Relaxed structures: TiNi3

In TiNi3, one Ni atom in 27 (site 1 of 2) was replaced by Co or Pt. All runs used one cell of 36 atoms, in which the atoms and the lattice relaxed.

TiNi3 (C2/m), relaxed in r2SCAN:
{"group": "C2/m", "cell": {"a": 8.75, "b": 5.053, "c": 6.836, "beta": 115.27}, "sites": [["Ni", "2b", 0, 0.5, 0], ["Ni", "4e", 0.25, 0.25, 0], ["Ni", "4i", 0.2172, 0.5, 0.6687], ["Ni", "8j", 0.0243, 0.2585, 0.3314], ["Ti", "2a", 0, 0, 0], ["Ti", "4i", 0.2189, 0, 0.6568]]}

TiNi3 (C2/m), relaxed in PBEsol:
{"group": "C2/m", "cell": {"a": 8.716, "b": 5.033, "c": 6.813, "beta": 115.25}, "sites": [["Ni", "2b", 0, 0.5, 0], ["Ni", "4e", 0.25, 0.25, 0], ["Ni", "4i", 0.2175, 0.5, 0.6685], ["Ni", "8j", 0.0246, 0.258, 0.3315], ["Ti", "2a", 0, 0, 0], ["Ti", "4i", 0.2191, 0, 0.6572]]}

Co substituting for Ni (site 1 of 2) in TiNi3 (C2/m), 1 in 27, relaxed in r2SCAN:
{"group": "C2/m", "cell": {"a": 8.77, "b": 15.131, "c": 6.841, "beta": 115.56}, "sites": [["Co", "2b", 0, 0.5, 0], ["Ni", "4e", 0.25, 0.25, 0], ["Ni", "4g", 0, 0.1671, 0], ["Ni", "4i", 0.2178, 0.5, 0.6673], ["Ni", "8j", 0.023, 0.4196, 0.3319], ["Ni", "8j", 0.0241, 0.2472, 0.3315], ["Ni", "8j", 0.0245, 0.0861, 0.3321], ["Ni", "8j", 0.2171, 0.1667, 0.6687], ["Ni", "8j", 0.249, 0.0834, 0.001], ["Ti", "2a", 0, 0, 0], ["Ti", "4g", 0, 0.3356, 0], ["Ti", "4i", 0.223, 0, 0.6622], ["Ti", "8j", 0.2196, 0.3333, 0.6569]]}

Co substituting for Ni (site 1 of 2) in TiNi3 (C2/m), 1 in 27, relaxed in PBEsol:
{"group": "C2/m", "cell": {"a": 8.737, "b": 15.074, "c": 6.817, "beta": 115.56}, "sites": [["Co", "2b", 0, 0.5, 0], ["Ni", "4e", 0.25, 0.25, 0], ["Ni", "4g", 0, 0.1671, 0], ["Ni", "4i", 0.218, 0.5, 0.6672], ["Ni", "8j", 0.0232, 0.4194, 0.332], ["Ni", "8j", 0.0243, 0.2474, 0.3317], ["Ni", "8j", 0.0247, 0.0859, 0.3322], ["Ni", "8j", 0.2174, 0.1667, 0.6685], ["Ni", "8j", 0.2491, 0.0834, 0.001], ["Ti", "2a", 0, 0, 0], ["Ti", "4g", 0, 0.3357, 0], ["Ti", "4i", 0.2231, 0, 0.6626], ["Ti", "8j", 0.2197, 0.3333, 0.6573]]}

Pt substituting for Ni (site 1 of 2) in TiNi3 (C2/m), 1 in 27, relaxed in r2SCAN:
{"group": "C2/m", "cell": {"a": 8.79, "b": 15.227, "c": 6.87, "beta": 115.33}, "sites": [["Ni", "4e", 0.25, 0.25, 0], ["Ni", "4g", 0, 0.1665, 0], ["Ni", "4i", 0.2182, 0.5, 0.6682], ["Ni", "8j", 0.024, 0.2468, 0.3315], ["Ni", "8j", 0.0241, 0.418, 0.3367], ["Ni", "8j", 0.0242, 0.0865, 0.331], ["Ni", "8j", 0.2173, 0.1668, 0.6685], ["Ni", "8j", 0.246, 0.0848, 0.0009], ["Pt", "2b", 0, 0.5, 0], ["Ti", "2a", 0, 0, 0], ["Ti", "4g", 0, 0.3296, 0], ["Ti", "4i", 0.2135, 0, 0.6495], ["Ti", "8j", 0.2196, 0.3329, 0.6571]]}

Pt substituting for Ni (site 1 of 2) in TiNi3 (C2/m), 1 in 27, relaxed in PBEsol:
{"group": "C2/m", "cell": {"a": 8.754, "b": 15.167, "c": 6.846, "beta": 115.3}, "sites": [["Ni", "4e", 0.25, 0.25, 0], ["Ni", "4g", 0, 0.1665, 0], ["Ni", "4i", 0.2184, 0.5, 0.6681], ["Ni", "8j", 0.0242, 0.247, 0.3317], ["Ni", "8j", 0.0244, 0.4178, 0.3367], ["Ni", "8j", 0.0245, 0.0863, 0.3312], ["Ni", "8j", 0.2176, 0.1668, 0.6683], ["Ni", "8j", 0.2461, 0.0847, 0.0008], ["Pt", "2b", 0, 0.5, 0], ["Ti", "2a", 0, 0, 0], ["Ti", "4g", 0, 0.3297, 0], ["Ti", "4i", 0.2137, 0, 0.6501], ["Ti", "8j", 0.2197, 0.3329, 0.6576]]}
